Relaxed structures: In3Al2As2Sb3

In In3Al2As2Sb3, every As atom was replaced by N or P. Each began in the structure of In3Al2As2Sb3, and the atoms and the lattice relaxed within its symmetry.

In3Al2P2Sb3 (Imm2), held on the lattice of In3Al2As2Sb3, relaxed in PBE (VASP):
{"group": "Imm2", "cell": {"a": 4.437, "b": 4.457, "c": 31.437}, "sites": [["Al", "2a", 0, 0, 0.0044], ["Al", "2a", 0, 0, 0.404], ["In", "2a", 0, 0, 0.2038], ["In", "2a", 0, 0, 0.5905], ["In", "2a", 0, 0, 0.797], ["P", "2b", 0, 0.5, 0.5434], ["P", "2b", 0, 0.5, 0.7506], ["Sb", "2b", 0, 0.5, 0.1473], ["Sb", "2b", 0, 0.5, 0.3544], ["Sb", "2b", 0, 0.5, 0.9545]]}
